Triclinic K2AuI2Br3 from first principles

This crystal was derived from K2AuI5 (C2/m) by replacing 60% of the I by Br in an ordered pattern.

How was it computed?
The geometry is from HSE06 (VASP, 450 eV cutoff). Single-point runs followed with mBEEF (VASP) and r2SCAN+rVV10 (VASP). Values from r2SCAN (VASP) follow a separate relaxation.

Computing times, on virtual CPUs of a shared Intel Xeon server
Method | k-points | One run
HSE06 (VASP) | 3×3×3 | not given
r2SCAN (VASP) | 4×4×4 | not given
mBEEF (VASP) | 4×4×4 | not given
r2SCAN+rVV10 (VASP) | 4×4×4 | not given
PBE0 (Quantum ESPRESSO) | 2×2×2 | 4.5 min on 12 CPUs
One run is the wall time to compute the 8-atom cell from scratch, at fixed geometry with those k-points, plus any analysis of its bands, orbitals and charges, which differs between methods. Semilocal runs correct the energies, forces and stresses of HSE06 (VASP) for a coarse k-mesh, and a single run's time leaves them out.

Spin-orbit coupling is left out of the properties listed below, though the crystal holds I. The formation energy's elemental references include the Br2 molecule and the I2 molecule. mBEEF is a meta-GGA that was fitted to molecules, solids and adsorption together. mBEEF typically makes a semiconductor's gap 0.5 eV too narrow. The HSE06 k-mesh is coarse, which can put its gap about 0.05 eV off.

What does the calculation predict?
Band gap (eV): HSE06 gives 1.28, r2SCAN gives 0.82, mBEEF gives 1.06, r2SCAN+rVV10 gives 0.97
Formation energy (eV/atom): HSE06 gives −1.022, r2SCAN gives −1.145
Volume per atom (Å³): HSE06 gives 39.63, r2SCAN gives 37.37

In HSE06 the gap is nearly direct; the valence edge is mainly I p and Br p. PBE0 typically makes a semiconductor's gap 0.5 eV too wide. The hybrid PBE0 in the program Quantum ESPRESSO disagrees on the band gap, giving 1.93 eV. The machine-learned potential SevenNet-l3i5+D3(BJ) has no result, as it relaxes the crystal to another structure.

Where are the atoms?
The crystal is triclinic (P1). Its primitive cell in POSCAR format:
K2AuI2Br3
1.0
4.9855 -4.3649 -0.1022
5.342 4.7667 0.0633
-4.2118 -0.0429 6.7519
K I Br Au
2 2 3 1
Direct
0.2725 0.2559 0.6961
0.7577 0.7732 0.3599
0.487 0.4561 0.4496
0.7682 0.2083 0.214
0.8214 0.1872 0.777
0.178 0.83 0.2333
0.2114 0.789 0.7722
0.0038 0.0004 0.9979

Au has 3 Br at 2.45 to 2.60 and 1 I at 2.69 Å.